Relaxed structures: CdZrN2

In CdZrN2, every Cd atom was replaced by Mg, Cu or Hg. Each began in the structure of CdZrN2, and the atoms and the lattice relaxed within its symmetry.

CdZrN2 (R-3m), relaxed in vdW-DF-cx (Quantum ESPRESSO):
{"group": "R-3m", "cell": {"a": 3.313, "c": 16.083}, "sites": [["Cd", "3b", 0, 0, 0.5], ["N", "6c", 0, 0, 0.2626], ["Zr", "3a", 0, 0, 0]]}

CdZrN2 (R-3m), relaxed in LAK (VASP):
{"group": "R-3m", "cell": {"a": 3.349, "c": 16.526}, "sites": [["Cd", "3b", 0, 0, 0.5], ["N", "6c", 0, 0, 0.2632], ["Zr", "3a", 0, 0, 0]]}

CdZrN2 (R-3m), relaxed in WC (SIESTA):
{"group": "R-3m", "cell": {"a": 3.314, "c": 16.113}, "sites": [["Cd", "3b", 0, 0, 0.5], ["N", "6c", 0, 0, 0.2624], ["Zr", "3a", 0, 0, 0]]}

MgZrN2 (R-3m), relaxed in WC (SIESTA):
{"group": "R-3m", "cell": {"a": 3.212, "c": 15.408}, "sites": [["Mg", "3b", 0, 0, 0.5], ["N", "6c", 0, 0, 0.2543], ["Zr", "3a", 0, 0, 0]]}

CuZrN2 (R-3m), spin-polarized, unstable to distortion according to a learned potential, relaxed in WC (SIESTA) (doubtful):
{"group": "R-3m", "cell": {"a": 3.251, "c": 14.196}, "sites": [["Cu", "3b", 0, 0, 0.5], ["N", "6c", 0, 0, 0.2525], ["Zr", "3a", 0, 0, 0]]}

HgZrN2 (R-3m), unstable to distortion according to a learned potential, relaxed in vdW-DF-cx (Quantum ESPRESSO):
{"group": "R-3m", "cell": {"a": 3.359, "c": 16.387}, "sites": [["Hg", "3b", 0, 0, 0.5], ["N", "6c", 0, 0, 0.2669], ["Zr", "3a", 0, 0, 0]]}

HgZrN2 (R-3m), unstable to distortion according to a learned potential, relaxed in LAK (VASP):
{"group": "R-3m", "cell": {"a": 3.391, "c": 17.049}, "sites": [["Hg", "3b", 0, 0, 0.5], ["N", "6c", 0, 0, 0.2681], ["Zr", "3a", 0, 0, 0]]}

HgZrN2 (R-3m), unstable to distortion according to a learned potential, relaxed in WC (SIESTA):
{"group": "R-3m", "cell": {"a": 3.354, "c": 16.31}, "sites": [["Hg", "3b", 0, 0, 0.5], ["N", "6c", 0, 0, 0.266], ["Zr", "3a", 0, 0, 0]]}

MgZrN2 (R-3m), held on the lattice of CdZrN2, relaxed in PBE (VASP):
{"group": "R-3m", "cell": {"a": 3.339, "c": 16.34}, "sites": [["Mg", "3b", 0, 0, 0.5], ["N", "6c", 0, 0, 0.2575], ["Zr", "3a", 0, 0, 0]]}

MgZrN2 (R-3m), held on the lattice of CdZrN2, relaxed in WC (SIESTA):
{"group": "R-3m", "cell": {"a": 3.314, "c": 16.112}, "sites": [["Mg", "3b", 0, 0, 0.5], ["N", "6c", 0, 0, 0.2573], ["Zr", "3a", 0, 0, 0]]}
